In7AlSb8 (Amm2)

The starting structure is that of InSb (F-43m), with 1/8 of the In replaced by Al in one ordered arrangement.

Structure relaxed by HSE06 in our DFT code. Also run on that structure: r2SCAN+D3(BJ)-ATM (our DFT code). Relaxed separately: r2SCAN (our DFT code) and the machine-learned potential PET-OMat-S.

Computing times, on virtual CPUs of a shared AMD EPYC server
Method | k-points | One run
HSE06 (our DFT code) | 3×3×3 | 3.4 min on 4 CPUs
r2SCAN (our DFT code) | 3×3×3 | 1.8 min on 2 CPUs
r2SCAN+D3(BJ)-ATM (our DFT code) | 3×3×3 | 2.1 min on 4 CPUs
TM (VASP) | 3×3×3 | not given
r2SCAN0 (our DFT code) | 2×2×2 | 2.2 min on 2 CPUs
PET-OMat-S | n/a | under 1 s on 1 CPU
One run is the wall time to compute the 16-atom cell from scratch, at fixed geometry with those k-points, plus any analysis of its bands, orbitals and charges, which differs between methods. Semilocal runs correct the energies, forces and stresses of r2SCAN0 (our DFT code) for a coarse k-mesh, and a single run's time leaves them out.

Spin-orbit coupling is left out of the properties listed below, though the crystal holds Sb.

Band gap (eV): HSE06 gives 0.51, r2SCAN gives 0.25, r2SCAN+D3(BJ)-ATM gives 0.28
Formation energy (eV/atom): HSE06 gives −0.227, r2SCAN gives −0.240, PET-OMat-S gives −0.112
Volume per atom (Å³): HSE06 gives 34.26, r2SCAN gives 34.39, PET-OMat-S gives 35.69
Bulk modulus (GPa): PET-OMat-S gives 42

r2SCAN0 typically makes a semiconductor's gap 0.7 eV too wide. The hybrid r2SCAN0 in our DFT code disagrees on the band gap, giving 1.51 eV. Local-orbital PBEsol in the program SIESTA disagrees on the band gap, giving 0.00 eV.

At 0 K, PET-OMat-S finds no imaginary vibration in a supercell of 64 atoms.

The crystal is orthorhombic, Amm2 (No. 38), with a = 9.192 Å, b = 9.194 Å, c = 12.973 Å. Its sites are Al 2b (1/2, 0, 0.5005); In 8f (0.254, 0.251, 0.2500), 2a (0, 0, 0.9996), 2a (0, 0, 0.4998), 2b (1/2, 0, 0.9997); Sb 4d (0, 0.251, 0.3732), 4c (0.250, 0, 0.1251), 4e (1/2, 0.241, 0.3811), 4c (0.260, 0, 0.6209). Al has 4 Sb at 2.70 Å; In has 4 Sb at 2.82 to 2.86 Å.